Computed properties of La2Ag3In (Cm)

This crystal was derived from Ba2Ag3In (Cm) by replacing Ba by La.

Our DFT code relaxed the cell in r2SCAN, with our DFT code's soft PAW datasets, plane waves to 500 eV, Gaussian smearing of 0.1 eV. A copy was also relaxed with PBEsol (our DFT code).

Computing times, on virtual CPUs of a shared AMD EPYC server
Method | k-points | One run
r2SCAN (our DFT code) | 9×9×7 | 2.7 min on 1 CPU
PBEsol (our DFT code) | 9×9×7 | 2.3 min on 1 CPU
r2SCAN+D3(BJ) (our DFT code) | 9×9×7 | 2.7 min on 2 CPUs
HSE06 (our DFT code) | 7×7×6 | 1.9 min on 6 CPUs
One run is the wall time to compute the 6-atom cell from scratch, at fixed geometry with those k-points, plus any analysis of its bands, orbitals and charges, which differs between methods.

The plasma energy is the unscreened one, from the bands' slopes on the Fermi surface, which was sampled on a fine grid of its own, and not on the k-mesh. It is not the plasmon's energy, which is shifted by transitions between bands. Among metals that have been measured, Drude fits to optical data mostly come within 10% of such values for simple and noble metals. They are up to about 40% lower for transition metals and their compounds, and lower still for strongly correlated ones. The mean over directions is a root mean square. The resistivity is only the part that phonons cause in a perfect, ordered crystal, by the Boltzmann equation with harmonic phonons and no thermal expansion. In tests, half of 74 compounds measured 1.1 to 2 times r2SCAN's value, or 1.2 to 2.1 times PBEsol's, in part from their defects. A quarter measured more, carbides often several times as much, and a few about a third less than was computed. The mean over directions is the inverse of the mean conductivity, and is near a polycrystal's value.

{"space_group": "Cm (No. 8)", "abc_angstrom": [10.907, 4.821, 7.506], "angles": [90, 129.65, 90], "sites": [["Ag", "2a", 0.6149, 0, 0.8169], ["Ag", "2a", 0.6113, 0, 0.4025], ["Ag", "2a", 0.288, 0, 0.9934], ["In", "2a", 0.2806, 0, 0.5853], ["La", "2a", 0.9864, 0, 0.9887], ["La", "2a", 0.9112, 0, 0.4094]]}

Method | Formation energy (eV/atom) | Volume per atom (Å³) | Resistivity from phonons at 300 K (mean over directions), in μΩ cm | Drude plasma energy (mean over directions), in eV
r2SCAN | −0.401 | 25.32 | 73.9 | 2.85
PBEsol | −0.363 | 24.09 | 68.2 | 2.88

It has no band gap in r2SCAN. It has none in HSE06 either. OFR2 in the program VASP has no result, as it failed a test of convergence.

At 0 K, r2SCAN finds no imaginary vibration in a supercell of 48 atoms.